Relaxed structures: MgAu8Al2

Films of MgAu8Al2 were cut with (001), (100) or (110) faces. Each has the bulk's composition, and bare surfaces. Indices refer to the conventional cell of the ordered crystal (C2/m). The in-plane lattice was held at the bulk's, and all atoms relaxed.

The (001) surface of MgAu8Al2 (C2/m), 12.4 Å film, relaxed in PBEsol:
22
Lattice="4.0375 -0.0001 0 -2.0185 7.2509 0 0 0 24.947" pbc="T T F"
Au 2.019 4.712 6.767
Al 2.019 1.774 7.375
Au 0.001 6.406 7.451
Au 0.001 3.31 7.863
Au 0.001 0.61 8.719
Mg 2.019 5.186 9.378
Au 2.019 2.449 9.905
Au 0.001 6.931 10.652
Au 0.001 4.06 11.023
Al 0 1.299 11.413
Au 2.019 5.757 12.217
Au 2.019 2.394 12.73
Al 0.001 6.852 13.534
Au 0 4.091 13.924
Au 0 1.22 14.295
Au 2.019 5.702 15.042
Mg 2.019 2.965 15.569
Au 2.019 0.29 16.228
Au 0 4.842 17.084
Au 0 1.745 17.496
Al 2.019 6.377 17.572
Au 2.019 3.439 18.18

The (100) surface of MgAu8Al2 (C2/m), 13.8 Å film, relaxed in PBEsol:
22
Lattice="4.0375 0.0003 0 0.0003 6.5738 0 0 0 25.8438" pbc="T T F"
Al 0 5.63 6.896
Au 2.019 0.601 7.096
Au 0 2.526 7.384
Au 2.019 4.384 7.68
Au 0.001 0.321 9.178
Mg 2.019 2.248 9.428
Au 0 4.212 9.819
Au 2.02 6.434 11.104
Au 0.001 1.742 11.61
Au 2.019 3.729 11.819
Al 0.001 5.491 12.413
Al 2.019 1.564 13.431
Au 0.001 3.326 14.025
Au 2.02 5.313 14.234
Au 0.001 0.62 14.74
Au 2.02 2.842 16.025
Mg 0.001 4.807 16.416
Au 2.019 0.16 16.666
Au 0.001 2.67 18.164
Au 2.02 4.529 18.459
Au 0.001 6.454 18.748
Al 2.02 1.425 18.947

The (110) surface of MgAu8Al2 (C2/m), 7.7 Å film, relaxed in PBEsol:
22
Lattice="6.5738 0.0024 0 -2.3488 7.1508 0 0 0 20.4234" pbc="T T F"
Au 5.328 1.597 6.728
Au 1.361 2.233 7.327
Au 2.967 0.041 7.384
Au -0.652 4.335 7.406
Au 2.151 4.986 7.356
Mg -2.136 6.589 7.689
Al 3.744 3.108 7.99
Au 4.854 0.868 9.345
Al 1.019 3.811 9.412
Au 1.043 0.996 9.936
Au -0.923 5.437 10.113
Au 2.797 5.47 10.31
Au 3.181 2.76 10.488
Al 0.856 7.097 11.011
Au -0.631 2.889 11.078
Al 0.479 0.648 12.433
Mg 4.011 4.319 12.734
Au 1.256 3.716 13.04
Au 2.527 6.573 13.017
Au 2.862 1.523 13.096
Au -0.277 5.921 13.068
Au 5.469 2.162 13.696
